Relaxed structures: CuP2

A uniaxial stress strained CuP2 along [010]. Positive strain is tensile. The atoms and the rest of the lattice relaxed, so that the only stress is the imposed one.

CuP2 (P21/c), +0.8% uniaxial strain along [010], relaxed in PBEsol:
{"group": "P2_1/c", "cell": {"a": 5.723, "b": 4.802, "c": 7.409, "beta": 112.76}, "sites": [["Cu", "4e", 0.1464, 0.5349, 0.4186], ["P", "4e", 0.2425, 0.2236, 0.6968], ["P", "4e", 0.404, 0.618, 0.0788]]}

CuP2 (P21/c), +1.6% uniaxial strain along [010], relaxed in PBEsol:
{"group": "P2_1/c", "cell": {"a": 5.71, "b": 4.84, "c": 7.388, "beta": 112.74}, "sites": [["Cu", "4e", 0.1475, 0.5353, 0.4191], ["P", "4e", 0.2425, 0.2239, 0.6968], ["P", "4e", 0.4033, 0.6171, 0.0787]]}

CuP2 (P21/c), +2.4% uniaxial strain along [010], relaxed in PBEsol:
{"group": "P2_1/c", "cell": {"a": 5.698, "b": 4.878, "c": 7.369, "beta": 112.71}, "sites": [["Cu", "4e", 0.1485, 0.5357, 0.4197], ["P", "4e", 0.2426, 0.2242, 0.6969], ["P", "4e", 0.4025, 0.6163, 0.0787]]}

CuP2 (P21/c), +2.4% uniaxial strain along [010], relaxed in r2SCAN:
{"group": "P2_1/c", "cell": {"a": 5.733, "b": 4.91, "c": 7.447, "beta": 112.44}, "sites": [["Cu", "4e", 0.1488, 0.5408, 0.4216], ["P", "4e", 0.2451, 0.2209, 0.6998], ["P", "4e", 0.4051, 0.614, 0.0806]]}

CuP2 (P21/c), +2.4% uniaxial strain along [010], other dimensions held, relaxed in PBEsol:
{"group": "P2_1/c", "cell": {"a": 5.735, "b": 4.878, "c": 7.428, "beta": 112.78}, "sites": [["Cu", "4e", 0.1486, 0.5356, 0.4205], ["P", "4e", 0.2429, 0.2232, 0.6976], ["P", "4e", 0.4036, 0.6163, 0.079]]}
